Relaxed structures: Ca2Ga2Al5

One point defect at a time was put into Ca2Ga2Al5: Al vacancy (12-fold site); Ga-on-Al antisite (10-fold site). The perfect cell has 36 atoms. Its lattice was held, and the atoms relaxed.

Ca2Ga2Al5 (P4/mmm), relaxed in r2SCAN (our DFT code):
{"group": "P4/mmm", "cell": {"a": 4.174, "c": 10.191}, "sites": [["Al", "1c", 0.5, 0.5, 0], ["Al", "4i", 0, 0.5, 0.2226], ["Ca", "1a", 0, 0, 0], ["Ca", "1b", 0, 0, 0.5], ["Ga", "2h", 0.5, 0.5, 0.3803]]}

Ca2Ga2Al5 (P4/mmm), relaxed in PBEsol (our DFT code):
{"group": "P4/mmm", "cell": {"a": 4.151, "c": 10.154}, "sites": [["Al", "1c", 0.5, 0.5, 0], ["Al", "4i", 0, 0.5, 0.2216], ["Ca", "1a", 0, 0, 0], ["Ca", "1b", 0, 0, 0.5], ["Ga", "2h", 0.5, 0.5, 0.3806]]}

Ca2Ga2Al5 (P4/mmm), relaxed in SOGGA (VASP):
{"group": "P4/mmm", "cell": {"a": 4.142, "c": 10.121}, "sites": [["Al", "1c", 0.5, 0.5, 0], ["Al", "4i", 0, 0.5, 0.2213], ["Ca", "1a", 0, 0, 0], ["Ca", "1b", 0, 0, 0.5], ["Ga", "2h", 0.5, 0.5, 0.3806]]}

Ca2Ga2Al5 (P4/mmm), relaxed in LDA (CP2K):
{"group": "P4/mmm", "cell": {"a": 4.103, "c": 10.042}, "sites": [["Al", "1c", 0.5, 0.5, 0], ["Al", "4i", 0, 0.5, 0.2218], ["Ca", "1a", 0, 0, 0], ["Ca", "1b", 0, 0, 0.5], ["Ga", "2h", 0.5, 0.5, 0.3805]]}

A neutral Al vacancy (12-fold site) in Ca2Ga2Al5 (P4/mmm), 36-atom cell, relaxed in r2SCAN (our DFT code):
{"group": "I4/mmm", "cell": {"a": 8.348, "c": 20.381}, "sites": [["Al", "2a", 0, 0, 0], ["Al", "4c", 0, 0.5, 0], ["Al", "16n", 0, 0.2491, 0.1095], ["Al", "16n", 0, 0.2512, 0.3843], ["Ca", "8f", 0.25, 0.25, 0.25], ["Ca", "8h", 0.2375, 0.2375, 0.5], ["Ga", "4e", 0, 0, 0.188], ["Ga", "4e", 0, 0, 0.3071], ["Ga", "8g", 0, 0.5, 0.1904]]}

A neutral Al vacancy (12-fold site) in Ca2Ga2Al5 (P4/mmm), 36-atom cell, relaxed in PBEsol (our DFT code):
{"group": "I4/mmm", "cell": {"a": 8.303, "c": 20.307}, "sites": [["Al", "2b", 0, 0, 0.5], ["Al", "4c", 0, 0.5, 0], ["Al", "16n", 0, 0.2497, 0.391], ["Al", "16n", 0, 0.2503, 0.1151], ["Ca", "8f", 0.25, 0.25, 0.25], ["Ca", "8h", 0.2374, 0.2374, 0], ["Ga", "4e", 0, 0, 0.1933], ["Ga", "4e", 0, 0, 0.3121], ["Ga", "8g", 0, 0.5, 0.1905]]}

A neutral Al vacancy (12-fold site) in Ca2Ga2Al5 (P4/mmm), 36-atom cell, relaxed in SOGGA (VASP):
{"group": "I4/mmm", "cell": {"a": 8.284, "c": 20.241}, "sites": [["Al", "2b", 0, 0, 0.5], ["Al", "4c", 0, 0.5, 0], ["Al", "16n", 0, 0.2499, 0.3912], ["Al", "16n", 0, 0.2504, 0.1151], ["Ca", "8f", 0.25, 0.25, 0.25], ["Ca", "8h", 0.237, 0.237, 0], ["Ga", "4e", 0, 0, 0.1935], ["Ga", "4e", 0, 0, 0.3122], ["Ga", "8g", 0, 0.5, 0.1905]]}

A neutral Al vacancy (12-fold site) in Ca2Ga2Al5 (P4/mmm), 36-atom cell, relaxed in LDA (CP2K):
{"group": "I4/mmm", "cell": {"a": 8.206, "c": 20.084}, "sites": [["Al", "2b", 0, 0, 0.5], ["Al", "4c", 0, 0.5, 0], ["Al", "16n", 0, 0.2496, 0.3909], ["Al", "16n", 0, 0.2503, 0.115], ["Ca", "8f", 0.25, 0.25, 0.25], ["Ca", "8h", 0.2375, 0.2375, 0], ["Ga", "4e", 0, 0, 0.1931], ["Ga", "4e", 0, 0, 0.3121], ["Ga", "8g", 0, 0.5, 0.1904]]}

A neutral Ga-on-Al antisite (10-fold site) in Ca2Ga2Al5 (P4/mmm), 36-atom cell, relaxed in r2SCAN (our DFT code):
36
Lattice="0 8.3478 0 -8.3478 0 0 4.1739 4.1739 10.1907" pbc="T T T"
Ca 0 0.045 0.029
Ca 0 4.129 0.029
Al -6.293 6.261 0.065
Al -2.054 6.261 0.065
Al -4.174 2.087 2.242
Ga 0 2.087 2.277
Al -6.235 4.183 2.278
Al -2.113 4.183 2.278
Al -4.174 6.261 2.286
Al 0 6.261 2.278
Al -6.235 8.339 2.278
Al -2.113 8.339 2.278
Ga -6.252 2.087 3.869
Ga -2.096 2.087 3.869
Ga -6.263 6.261 3.887
Ga -2.085 6.261 3.887
Ca -4.174 4.178 5.104
Ca 0 4.168 5.09
Ca -4.174 8.344 5.104
Ca 0 8.353 5.09
Ga -2.087 6.261 6.319
Ga 2.087 6.261 6.319
Ga -2.091 10.435 6.314
Ga 2.091 10.435 6.314
Al -2.091 4.167 7.924
Al 2.091 4.167 7.924
Al -4.174 6.261 7.916
Al 0 6.261 7.914
Al -2.091 8.355 7.924
Al 2.091 8.355 7.924
Al 0 10.435 7.913
Al -4.174 10.435 7.959
Al -2.037 6.261 10.055
Al 2.037 6.261 10.055
Ca 0 8.377 10.188
Ca 0 12.493 10.188

A neutral Ga-on-Al antisite (10-fold site) in Ca2Ga2Al5 (P4/mmm), 36-atom cell, relaxed in PBEsol (our DFT code):
36
Lattice="0 8.3027 0 -8.3027 0 0 4.1513 4.1513 10.1536" pbc="T T T"
Ca 0 0.034 0.022
Ca 0 4.117 0.022
Al -6.252 6.227 0.022
Al -2.051 6.227 0.022
Al -4.151 2.076 2.233
Ga 0 2.076 2.249
Al -6.208 4.156 2.255
Al -2.095 4.156 2.255
Al -4.151 6.227 2.262
Al 0 6.227 2.254
Al -6.208 8.298 2.255
Al -2.095 8.298 2.255
Ga -6.222 2.076 3.857
Ga -2.08 2.076 3.857
Ga -6.23 6.227 3.871
Ga -2.073 6.227 3.871
Ca 0 4.148 5.071
Ca -4.151 4.155 5.081
Ca -4.151 8.299 5.081
Ca 0 8.306 5.071
Ga -2.074 6.227 6.294
Ga 2.074 6.227 6.294
Ga -2.078 10.378 6.287
Ga 2.078 10.378 6.287
Al -2.079 4.146 7.904
Al 2.079 4.146 7.904
Al -4.151 6.227 7.902
Al 0 6.227 7.903
Al -2.079 8.308 7.904
Al 2.079 8.308 7.904
Al -4.151 10.378 7.927
Al 0 10.378 7.894
Al -2.037 6.227 10.098
Al 2.037 6.227 10.098
Ca 0 8.326 10.151
Ca 0 12.431 10.151

A neutral Ga-on-Al antisite (10-fold site) in Ca2Ga2Al5 (P4/mmm), 36-atom cell, relaxed in SOGGA (VASP):
36
Lattice="0 8.2841 0 -8.2841 0 0 4.1421 4.1421 10.1206" pbc="T T T"
Ca 0 0.03 0.02
Ca 0 4.112 0.02
Al -6.234 6.213 0.017
Al -2.05 6.213 0.017
Al -4.142 2.071 2.226
Ga 0 2.071 2.239
Al -6.197 4.146 2.243
Al -2.087 4.146 2.243
Al -4.142 6.213 2.249
Al 0 6.213 2.242
Al -6.197 8.28 2.243
Al -2.087 8.28 2.243
Ga -6.212 2.071 3.844
Ga -2.072 2.071 3.844
Ga -6.216 6.213 3.858
Ga -2.068 6.213 3.858
Ca -4.142 4.146 5.063
Ca 0 4.14 5.056
Ca -4.142 8.28 5.063
Ca 0 8.286 5.056
Ga -2.069 6.213 6.273
Ga 2.069 6.213 6.273
Ga -2.072 10.355 6.266
Ga 2.072 10.355 6.266
Al -2.074 4.137 7.881
Al 2.074 4.137 7.881
Al -4.142 6.213 7.88
Al 0 6.213 7.881
Al -2.074 8.289 7.881
Al 2.074 8.289 7.881
Al -4.142 10.355 7.9
Al 0 10.355 7.873
Al -2.037 6.213 10.078
Al 2.037 6.213 10.078
Ca 0 8.304 10.119
Ca 0 12.406 10.119

A neutral Ga-on-Al antisite (10-fold site) in Ca2Ga2Al5 (P4/mmm), 36-atom cell, relaxed in LDA (CP2K):
36
Lattice="0 8.2063 0 -8.2063 0 0 4.1031 4.1031 10.0419" pbc="T T T"
Ca 0 0.036 0.024
Ca 0 4.067 0.024
Al -6.18 6.155 0.036
Al -2.026 6.155 0.036
Al -4.103 2.052 2.207
Ga 0 2.052 2.226
Al -6.135 4.108 2.233
Al -2.072 4.108 2.233
Al -4.103 6.155 2.24
Al 0 6.155 2.234
Al -6.135 8.201 2.233
Al -2.072 8.201 2.233
Ga -6.147 2.052 3.815
Ga -2.059 2.052 3.815
Ga -6.157 6.155 3.828
Ga -2.05 6.155 3.828
Ca -4.103 4.107 5.026
Ca 0 4.099 5.014
Ca -4.103 8.202 5.026
Ca 0 8.21 5.014
Ga -2.051 6.155 6.225
Ga 2.051 6.155 6.225
Ga -2.054 10.258 6.22
Ga 2.054 10.258 6.22
Al -2.055 4.098 7.815
Al 2.055 4.098 7.815
Al -4.103 6.155 7.813
Al 0 6.155 7.81
Al -2.055 8.211 7.815
Al 2.055 8.211 7.815
Al -4.103 10.258 7.841
Al 0 10.258 7.806
Al -2.011 6.155 9.963
Al 2.011 6.155 9.963
Ca 0 8.229 10.04
Ca 0 12.286 10.04
